Relaxed structures: AgIn4

Films of AgIn4 with (110) faces were cut to different thicknesses. Each has the bulk's composition, and bare surfaces. The in-plane lattice was held at the bulk's, and all atoms relaxed.

AgIn4 (I4/mmm), relaxed in r2SCAN (VASP):
{"group": "I4/mmm", "cell": {"a": 3.304, "c": 21.905}, "sites": [["Ag", "2a", 0, 0, 0], ["In", "4e", 0, 0, 0.1949], ["In", "4e", 0, 0, 0.4128]]}

AgIn4 (I4/mmm), relaxed in WC (SIESTA):
{"group": "I4/mmm", "cell": {"a": 3.283, "c": 21.893}, "sites": [["Ag", "2a", 0, 0, 0], ["In", "4e", 0, 0, 0.1946], ["In", "4e", 0, 0, 0.4134]]}

The (110) surface of AgIn4 (I4/mmm), 4.6 Å film, relaxed in r2SCAN (VASP):
10
Lattice="4.673 0 0 -2.3365 10.9558 0 0 0 15.3174" pbc="T T F"
Ag 2.337 0 6.351
In 0 1.66 6.425
In 2.337 9.296 6.425
In 2.337 3.986 6.537
In 0 6.97 6.537
In 0 3.986 8.781
In 2.337 6.97 8.781
In 2.337 1.66 8.893
In 0 9.296 8.893
Ag 0 0 8.966

The (110) surface of AgIn4 (I4/mmm), 4.6 Å film, relaxed in PBEsol (VASP):
10
Lattice="4.637 0 0 -2.3185 10.7967 0 0 0 15.3174" pbc="T T F"
In 0 1.704 6.423
In 2.319 9.093 6.423
Ag 2.319 0 6.454
In 2.319 4.044 6.521
In 0 6.752 6.521
In 0 4.044 8.796
In 2.319 6.752 8.796
Ag 0 0 8.863
In 2.319 1.704 8.894
In 0 9.093 8.894

The (110) surface of AgIn4 (I4/mmm), 4.6 Å film, relaxed in WC (SIESTA):
10
Lattice="4.6433 0 0 -2.3216 10.945 0 0 0 15.3174" pbc="T T F"
In 0 1.798 6.337
In 2.322 9.147 6.337
In 2.322 4.137 6.52
In 0 6.808 6.52
Ag 2.322 0 6.624
Ag 0 0 8.693
In 0 4.137 8.797
In 2.322 6.808 8.797
In 2.322 1.798 8.981
In 0 9.147 8.981

The (110) surface of AgIn4 (I4/mmm), 7.0 Å film, relaxed in r2SCAN (VASP):
15
Lattice="4.673 0 0 -2.3365 10.9558 0 0 0 17.6349" pbc="T T F"
In 2.337 4.32 6.294
In 0 6.636 6.294
In 0 2.001 6.58
In 2.337 8.954 6.58
Ag 2.337 0 7.081
Ag 0 0 8.817
In 2.337 2.269 8.817
In 0 4.45 8.817
In 2.337 6.505 8.817
In 0 8.686 8.817
Ag 2.337 0 10.553
In 0 2.001 11.055
In 2.337 8.954 11.055
In 2.337 4.32 11.341
In 0 6.636 11.341

The (110) surface of AgIn4 (I4/mmm), 7.0 Å film, relaxed in PBEsol (VASP):
15
Lattice="4.637 0 0 -2.3185 10.7967 0 0 0 17.6349" pbc="T T F"
In 2.319 4.252 6.342
In 0 6.544 6.342
In 0 1.91 6.538
In 2.319 8.886 6.538
Ag 2.319 0 7.011
Ag 0 0 8.817
In 2.319 2.177 8.817
In 0 4.353 8.817
In 2.319 6.444 8.817
In 0 8.62 8.817
Ag 2.319 0 10.624
In 0 1.91 11.096
In 2.319 8.886 11.096
In 2.319 4.252 11.293
In 0 6.544 11.293

The (110) surface of AgIn4 (I4/mmm), 7.0 Å film, relaxed in WC (SIESTA):
15
Lattice="4.6433 0 0 -2.3216 10.945 0 0 0 17.6349" pbc="T T F"
In 2.322 4.318 6.276
In 0 6.627 6.276
In 0 1.967 6.552
In 2.322 8.978 6.552
Ag 2.322 0 7.094
Ag 0 0 8.817
In 2.322 2.28 8.817
In 0 4.444 8.817
In 2.322 6.502 8.817
In 0 8.665 8.817
Ag 2.322 0 10.541
In 0 1.967 11.083
In 2.322 8.978 11.083
In 2.322 4.318 11.359
In 0 6.627 11.359

The (110) surface of AgIn4 (I4/mmm), 9.3 Å film, relaxed in r2SCAN (VASP):
20
Lattice="4.673 0 0 -2.3365 10.9558 0 0 0 19.9523" pbc="T T F"
In 2.337 3.931 6.171
In 0 7.025 6.171
In 0 1.72 6.513
In 2.337 9.236 6.513
Ag 2.337 0 7.163
In 0 4.457 8.581
In 2.337 6.499 8.581
In 2.337 2.241 8.949
In 0 8.715 8.949
Ag 0 0 9.079
Ag 2.337 0 10.873
In 0 2.241 11.004
In 2.337 8.715 11.004
In 2.337 4.457 11.372
In 0 6.499 11.372
Ag 0 0 12.789
In 2.337 1.72 13.44
In 0 9.236 13.44
In 0 3.931 13.781
In 2.337 7.025 13.781

The (110) surface of AgIn4 (I4/mmm), 9.3 Å film, relaxed in PBEsol (VASP):
20
Lattice="4.637 0 0 -2.3185 10.7967 0 0 0 19.9523" pbc="T T F"
In 2.319 4.074 6.282
In 0 6.723 6.282
In 0 1.762 6.521
In 2.319 9.034 6.521
Ag 2.319 0 7.039
In 0 4.348 8.67
In 2.319 6.449 8.67
In 2.319 2.118 8.914
In 0 8.679 8.914
Ag 0 0 9.021
Ag 2.319 0 10.931
In 0 2.118 11.038
In 2.319 8.679 11.038
In 2.319 4.348 11.282
In 0 6.449 11.282
Ag 0 0 12.913
In 2.319 1.762 13.432
In 0 9.034 13.432
In 0 4.074 13.67
In 2.319 6.723 13.67

The (110) surface of AgIn4 (I4/mmm), 9.3 Å film, relaxed in WC (SIESTA):
20
Lattice="4.6433 0 0 -2.3216 10.945 0 0 0 19.9523" pbc="T T F"
In 2.322 4.07 6.209
In 0 6.875 6.209
In 0 1.765 6.512
In 2.322 9.18 6.512
Ag 2.322 0 7.147
In 0 4.432 8.622
In 2.322 6.513 8.622
In 2.322 2.213 8.929
In 0 8.732 8.929
Ag 0 0 9.061
Ag 2.322 0 10.891
In 0 2.213 11.023
In 2.322 8.732 11.023
In 2.322 4.432 11.33
In 0 6.513 11.33
Ag 0 0 12.806
In 2.322 1.765 13.44
In 0 9.18 13.44
In 0 4.07 13.743
In 2.322 6.875 13.743
